Relaxed structures: Ir3In7

One point defect at a time was put into Ir3In7: Ir-on-In antisite (7-fold site); Ir vacancy; In interstitial. The perfect cell has 40 atoms. Its lattice was held, and the atoms relaxed.

Ir3In7 (Im-3m), relaxed in r2SCAN:
{"group": "Im-3m", "cell": {"a": 9.451}, "sites": [["In", "12d", 0, 0.25, 0.5], ["In", "16f", 0.1581, 0.1581, 0.1581], ["Ir", "12e", 0, 0, 0.3493]]}

Ir3In7 (Im-3m), relaxed in PBEsol:
{"group": "Im-3m", "cell": {"a": 9.395}, "sites": [["In", "12d", 0, 0.25, 0.5], ["In", "16f", 0.1602, 0.1602, 0.1602], ["Ir", "12e", 0, 0, 0.3475]]}

Ir3In7 (Im-3m), relaxed in r2SCAN+rVV10:
{"group": "Im-3m", "cell": {"a": 9.409}, "sites": [["In", "12d", 0, 0.25, 0.5], ["In", "16f", 0.1581, 0.1581, 0.1581], ["Ir", "12e", 0, 0, 0.3493]]}

A neutral Ir-on-In antisite (7-fold site) in Ir3In7 (Im-3m), 40-atom cell, spin-polarized, relaxed in r2SCAN:
{"group": "R3m", "cell": {"a": 13.365, "c": 16.369}, "sites": [["In", "3a", 0, 0, 0.3275], ["In", "3a", 0, 0, 0.6589], ["In", "3a", 0, 0, 0.8406], ["In", "9b", 0.106, 0.212, 0.5538], ["In", "9b", 0.1088, 0.2177, 0.053], ["In", "9b", 0.2035, 0.1017, 0.4477], ["In", "9b", 0.2125, 0.1063, 0.945], ["In", "18c", 0.0022, 0.2519, 0.2509], ["In", "18c", 0.0029, 0.2542, 0.7507], ["Ir", "3a", 0, 0, 0.1521], ["Ir", "9b", 0.0966, 0.5483, 0.5504], ["Ir", "9b", 0.1003, 0.5502, 0.0494], ["Ir", "9b", 0.216, 0.108, 0.1196], ["Ir", "9b", 0.2184, 0.4368, 0.2849]]}

A neutral Ir-on-In antisite (7-fold site) in Ir3In7 (Im-3m), 40-atom cell, spin-polarized, relaxed in PBEsol (doubtful):
{"group": "R3m", "cell": {"a": 13.287, "c": 16.273}, "sites": [["In", "3a", 0, 0, 0.3271], ["In", "3a", 0, 0, 0.6595], ["In", "3a", 0, 0, 0.8398], ["In", "9b", 0.1063, 0.2126, 0.5537], ["In", "9b", 0.109, 0.218, 0.0535], ["In", "9b", 0.2048, 0.1024, 0.4477], ["In", "9b", 0.2123, 0.1061, 0.945], ["In", "18c", 0.0026, 0.2516, 0.2505], ["In", "18c", 0.003, 0.2546, 0.7507], ["Ir", "3a", 0, 0, 0.1534], ["Ir", "9b", 0.0963, 0.5481, 0.5508], ["Ir", "9b", 0.1005, 0.5502, 0.0497], ["Ir", "9b", 0.2167, 0.1083, 0.1189], ["Ir", "9b", 0.2185, 0.4371, 0.285]]}

A neutral Ir-on-In antisite (7-fold site) in Ir3In7 (Im-3m), 40-atom cell, spin-polarized, relaxed in r2SCAN+rVV10:
{"group": "R3m", "cell": {"a": 13.306, "c": 16.297}, "sites": [["In", "3a", 0, 0, 0.3275], ["In", "3a", 0, 0, 0.659], ["In", "3a", 0, 0, 0.8403], ["In", "9b", 0.1062, 0.2125, 0.5539], ["In", "9b", 0.1096, 0.2192, 0.0532], ["In", "9b", 0.204, 0.102, 0.4479], ["In", "9b", 0.2126, 0.1063, 0.9452], ["In", "18c", 0.0023, 0.2519, 0.2507], ["In", "18c", 0.0029, 0.2543, 0.7506], ["Ir", "3a", 0, 0, 0.1521], ["Ir", "9b", 0.0967, 0.5484, 0.5505], ["Ir", "9b", 0.1006, 0.5503, 0.0496], ["Ir", "9b", 0.2161, 0.108, 0.1194], ["Ir", "9b", 0.2184, 0.4367, 0.285]]}

A neutral Ir vacancy in Ir3In7 (Im-3m), 40-atom cell, relaxed in r2SCAN:
{"group": "P4mm", "cell": {"a": 9.451, "c": 9.451}, "sites": [["In", "2c", 0, 0.5, 0.2506], ["In", "2c", 0, 0.5, 0.7539], ["In", "4d", 0.1593, 0.1593, 0.8333], ["In", "4d", 0.1674, 0.1674, 0.1508], ["In", "4d", 0.3418, 0.3418, 0.3442], ["In", "4d", 0.3433, 0.3433, 0.6591], ["In", "4e", 0, 0.2521, 0.5115], ["In", "4f", 0.2488, 0.5, 0.0024], ["Ir", "1a", 0, 0, 0.6345], ["Ir", "1b", 0.5, 0.5, 0.1484], ["Ir", "1b", 0.5, 0.5, 0.8506], ["Ir", "4e", 0, 0.3447, 0.9993], ["Ir", "4f", 0.1511, 0.5, 0.5016]]}

A neutral Ir vacancy in Ir3In7 (Im-3m), 40-atom cell, relaxed in PBEsol:
{"group": "P4mm", "cell": {"a": 9.395, "c": 9.395}, "sites": [["In", "2c", 0, 0.5, 0.2502], ["In", "2c", 0, 0.5, 0.7534], ["In", "4d", 0.1599, 0.1599, 0.8338], ["In", "4d", 0.1667, 0.1667, 0.153], ["In", "4d", 0.3416, 0.3416, 0.3435], ["In", "4d", 0.3428, 0.3428, 0.659], ["In", "4e", 0, 0.2513, 0.5099], ["In", "4f", 0.2489, 0.5, 0.0023], ["Ir", "1a", 0, 0, 0.6365], ["Ir", "1b", 0.5, 0.5, 0.1486], ["Ir", "1b", 0.5, 0.5, 0.8499], ["Ir", "4e", 0, 0.3448, 0.9994], ["Ir", "4f", 0.1511, 0.5, 0.5013]]}

A neutral Ir vacancy in Ir3In7 (Im-3m), 40-atom cell, relaxed in r2SCAN+rVV10:
{"group": "P4mm", "cell": {"a": 9.409, "c": 9.409}, "sites": [["In", "2c", 0, 0.5, 0.2505], ["In", "2c", 0, 0.5, 0.7536], ["In", "4d", 0.1596, 0.1596, 0.8335], ["In", "4d", 0.1666, 0.1666, 0.1525], ["In", "4d", 0.3416, 0.3416, 0.3439], ["In", "4d", 0.343, 0.343, 0.6592], ["In", "4e", 0, 0.2515, 0.5095], ["In", "4f", 0.2488, 0.5, 0.0025], ["Ir", "1a", 0, 0, 0.6349], ["Ir", "1b", 0.5, 0.5, 0.1487], ["Ir", "1b", 0.5, 0.5, 0.8503], ["Ir", "4e", 0, 0.3446, 0.9995], ["Ir", "4f", 0.1511, 0.5, 0.5016]]}

A neutral In interstitial in Ir3In7 (Im-3m), 40-atom cell, spin-polarized, relaxed in r2SCAN:
{"group": "Pm-3m", "cell": {"a": 9.451}, "sites": [["In", "1b", 0.5, 0.5, 0.5], ["In", "8g", 0.1545, 0.1545, 0.1545], ["In", "8g", 0.3251, 0.3251, 0.3251], ["In", "12h", 0, 0.2524, 0.5], ["Ir", "6e", 0, 0, 0.3512], ["Ir", "6f", 0.1599, 0.5, 0.5]]}

A neutral In interstitial in Ir3In7 (Im-3m), 40-atom cell, spin-polarized, relaxed in PBEsol:
{"group": "Pm-3m", "cell": {"a": 9.395}, "sites": [["In", "1b", 0.5, 0.5, 0.5], ["In", "8g", 0.1545, 0.1545, 0.1545], ["In", "8g", 0.3247, 0.3247, 0.3247], ["In", "12h", 0, 0.2525, 0.5], ["Ir", "6e", 0, 0, 0.3512], ["Ir", "6f", 0.1604, 0.5, 0.5]]}

A neutral In interstitial in Ir3In7 (Im-3m), 40-atom cell, spin-polarized, relaxed in r2SCAN+rVV10:
{"group": "Pm-3m", "cell": {"a": 9.409}, "sites": [["In", "1b", 0.5, 0.5, 0.5], ["In", "8g", 0.1545, 0.1545, 0.1545], ["In", "8g", 0.3249, 0.3249, 0.3249], ["In", "12h", 0, 0.2526, 0.5], ["Ir", "6e", 0, 0, 0.3512], ["Ir", "6f", 0.1604, 0.5, 0.5]]}
